Magnetic moments of Li4VReO6 (C2/c)

The starting structure is that of Li4CrMnO6 (C2/c), with Mn replaced by V, and Cr replaced by Re.

VASP relaxed the atoms and the lattice in PBE+U, with PBE PAW potentials (Li_sv, O, V_pv, Re), a 520 eV cutoff, Gaussian smearing of 0.05 eV, U = 3.25 eV on V d and 5×5×2 k-points along the computed cell's own vectors. r2SCAN was run once at that geometry, with no U, from the same starting spins. The spins are collinear and spin–orbit coupling is left out, so no moment has an orbital part. An atom's moment is the part within a sphere round it, so the atoms' moments needn't add up to the cell's. In a test, such moments on V to Ni lay typically 0.2 to 0.4 μB from measured ordered moments. In a test, a search of spin orders like the one below ended with antiparallel spins for three in four known antiferromagnets, and with parallel ones for seven in eight ferromagnets.

Computing times, on virtual CPUs of a shared Intel Xeon server
Method | k-points | Work | Runs | Total CPU time
PBE+U (VASP) | 5×5×2 | 1 cell of 24 atoms, relaxed | 7 | 5.5 h
r2SCAN (VASP) | 5×5×2 | 1 cell of 24 atoms, fixed geometry | 1 | 50 min
A total includes any relaxation, mostly from another method's geometry, and further runs for band edges, spin states, other properties or references, whose cells and meshes can differ.

In a metal, r2SCAN tends to overstate moments. The PBE+U formation energy is against the pure elements, each relaxed by the same method but with no U on V. It includes the fitted corrections of Wang et al. (2021) that the Materials Project uses: −0.687 eV for each O and −1.700 eV for each V. In a test on known compounds, such values lay typically 0.05 eV per atom from measured enthalpies, and over 0.18 in one case of ten. It doesn't show whether the crystal is stable against other compounds.

The crystal is monoclinic (C2/c). Its 24-atom cell in extended XYZ format, in Å:
24
Lattice="2.567 -4.4411 -0.0168 2.567 4.4411 -0.0168 -1.6371 0 9.7633" pbc="T T T"
Li 1.283 -2.221 -0.008
Li 0.465 2.221 4.873
Li 1.339 -2.212 7.306
Li 2.158 2.212 2.424
Li 0.46 -0.821 4.879
Li 1.279 0.821 -0.003
Li 2.218 -0.821 9.732
Li 3.037 0.821 4.851
O 1.383 -2.195 3.581
O 2.932 -2.195 1.267
O 0.565 2.195 8.463
O 2.114 2.195 6.149
O 0.487 -0.648 8.446
O 2.191 -0.648 6.166
O 1.306 0.648 3.564
O 3.009 0.648 1.284
O 0.508 -0.707 1.293
O -0.31 0.707 6.175
O 3.807 -0.707 3.555
O 2.988 0.707 8.436
V 1.339 3.714 7.306
V 2.158 -3.714 2.424
Re 2.158 -0.745 2.424
Re 1.339 0.745 7.306

Spin moments in μB, in the same order of atoms:
PBE+U: 0.00 0.00 0.00 0.00 0.00 0.00 0.00 0.00 0.06 0.06 0.06 0.06 0.06 0.06 0.06 0.06 0.06 0.06 0.06 0.06 1.90 1.90 1.51 1.51
r2SCAN: 0.00 0.00 0.00 0.00 0.00 0.00 0.00 0.00 0.06 0.06 0.06 0.06 0.06 0.06 0.06 0.06 0.06 0.06 0.06 0.06 1.70 1.70 1.73 1.73

Net spin moment of the 24-atom cell: PBE+U gives 8.00 μB, r2SCAN gives 7.99 μB
Formation energy: PBE+U gives −2.266 eV/atom
Volume: PBE+U gives 9.27 Å³ per atom

In PBE+U the state given has parallel spins, and no gap or one of under 0.1 eV. Its spins started with sizes of 3 μB on V and 1 μB on Re. The crystal was first relaxed from a start with parallel spins, and two other patterns of signs were then tried at that geometry. The first state is the one given. The nearest other had antiparallel spins that cancel, and lay 2 meV per atom of Re or V above it. So small a difference leaves the true order open. The relaxation kept the symmetry of the atoms and their starting spins. Any distortions of under 0.02 Å were then averaged out.